Crystal record: SrNi2O6 (P-31m)

This crystal was modelled from SrPt2O6 (P-31m) by replacing Pt by Ni.

Structure relaxed by r2SCAN in the program VASP. Relaxed separately: PBEsol (VASP) and the machine-learned potential PET-OMat-S.

Computing times, on virtual CPUs of a shared Intel Xeon server
Method | k-points | One run
r2SCAN (VASP) | 7×7×6 | not given
PBEsol (VASP) | 7×7×6 | not given
rSCAN (VASP) | 7×7×6 | not given
TM (VASP) | 7×7×6 | not given
HSE12 (VASP) | 4×4×3 | not given
HSE06 (VASP) | 4×4×3 | not given
PET-OMat-S | n/a | under 1 s on 1 CPU
PBEsol+DMFT (w2dynamics) | 8×8×6 | 6 min on 8 CPUs
One run is the wall time to compute the 9-atom cell from scratch, at fixed geometry with those k-points, plus any analysis of its bands, orbitals and charges, which differs between methods. DMFT's k-points and times are for primitive cells, which can have fewer atoms, and one run covers its bands and all the iterations of its loop.

r2SCAN often misses the gap of magnetic compounds like this one. The spins were started parallel, and another order may lie lower.

The crystal is trigonal (P-31m). Its primitive cell in extended XYZ format, in Å:
9
Lattice="4.8034 0 0 -2.4017 4.1599 0 0 0 5.5096" pbc="T T T"
O 1.815 0 1.711
O 2.989 0 3.798
O -0.907 1.571 1.711
O -1.494 2.588 3.798
O 1.494 2.588 1.711
O 0.907 1.571 3.798
Sr 0 0 0
Ni 0 2.773 2.755
Ni 2.402 1.387 2.755

Sr has 6 O at 2.49 Å; Ni has 6 O at 1.83 Å.

Property | Method and value
Formation energy (eV/atom) | r2SCAN gives −1.189, PBEsol gives −1.100
Spin moment per atom (μB) | r2SCAN gives 0.22, PBEsol gives 0.22
Volume per atom (Å³) | r2SCAN gives 12.23, PBEsol gives 12.09, PET-OMat-S gives 12.57
Bulk modulus (GPa) | r2SCAN gives 114, PBEsol gives 109, PET-OMat-S gives 92
Shear modulus (GPa) | r2SCAN gives 38, PBEsol gives 38, PET-OMat-S gives 34
Debye temperature from elasticity (K) | r2SCAN gives 422, PBEsol gives 420, PET-OMat-S gives 400
Highest TO phonon at Γ (cm⁻¹) | PBEsol gives 638, PET-OMat-S gives 593

It has no band gap in r2SCAN. Dynamical mean-field theory (PBEsol+DMFT in w2dynamics; U = 8.9 eV and J = 0.93 eV on Ni d; a static U of 8 eV on O p) describes the paramagnet at 600 K. Such results depend on U and J, and some true Mott insulators stay metals. The paramagnet is a Fermi liquid. It has a mass enhancement of 1.1 and no large unscreened d moment.

At 0 K, PBEsol finds no imaginary vibration at the zone centre.